Crystal record: ScBrI2 (P21/m)

ScBrI2 was built from LaBrI2 (P21/m) by replacing La by Sc.

How was it computed?
We optimised the atoms and lattice with plane-wave r2SCAN in our DFT code, keeping the symmetry. We then ran the hybrid HSE06 (our DFT code) on the result.

Computing times, on virtual CPUs of a shared AMD EPYC server
Method | k-points | One run
r2SCAN (our DFT code) | 4×6×3 | 76 s on 1 CPU
r2SCAN+D3(BJ) (our DFT code) | 4×6×3 | 38 s on 1 CPU
HSE06 (our DFT code) | 2×4×2 | 99 s on 1 CPU
DD-RSH-CAM+SOC (our DFT code) | 2×3×2 | 5.5 min on 4 CPUs
One run is the wall time to compute the 8-atom cell from scratch, at fixed geometry with those k-points, plus any analysis of its bands, orbitals and charges, which differs between methods. One run of DD-RSH-CAM+SOC (our DFT code) leaves out the run for its permittivity. Semilocal runs correct the energies, forces and stresses of HSE06 (our DFT code) for a coarse k-mesh, and a single run's time leaves them out.

The cell's proportions changed by 47% as it relaxed. A machine-learned potential finds that this structure, once disturbed, distorts and gains at least 55 meV per atom. Spin-orbit coupling is left out of the properties listed below, though the crystal holds I. The formation energy's elemental references include the Br2 molecule and the I2 molecule. The HSE06 k-mesh is coarse, which can put its gap about 0.05 eV off.

What does the calculation predict?
Band gap (eV): r2SCAN gives 1.96, HSE06 gives 2.66
Formation energy (eV/atom): r2SCAN gives −1.688
Volume per atom (Å³): r2SCAN gives 41.51
Mean static permittivity: r2SCAN gives 6.9

In r2SCAN the valence edge is mainly I p; the conduction edge is mainly Sc d. The machine-learned potential PET-OMat-S disagrees on the volume per atom, giving 49.24 Å³. The hybrid DD-RSH-CAM+SOC in our DFT code disagrees on the band gap, giving 3.70 eV. Local-orbital vdW-DF-cx in the program SIESTA has no result, as its relaxation didn't settle in 14 steps. SCAN+rVV10 in the program VASP has no result, as its relaxation didn't settle in 14 steps.

What is known of its stability?
At 0 K, r2SCAN finds no imaginary vibration at the zone centre, though the machine-learned potential PET-OMat-S finds a vibration that is very soft or unstable.

Where are the atoms?
data_ScBrI2
_symmetry_space_group_name_H-M 'P21/m'
_symmetry_Int_Tables_number 11
_cell_length_a 9.717
_cell_length_b 3.732
_cell_length_c 10.276
_cell_angle_alpha 90
_cell_angle_beta 117
_cell_angle_gamma 90
loop_
_atom_site_label
_atom_site_fract_x
_atom_site_fract_y
_atom_site_fract_z
Br1 0.2031 0.25 0.5428
I1 0.9222 0.25 0.1567
I2 0.3574 0.25 0.2788
Sc1 0.1625 0.75 0.3378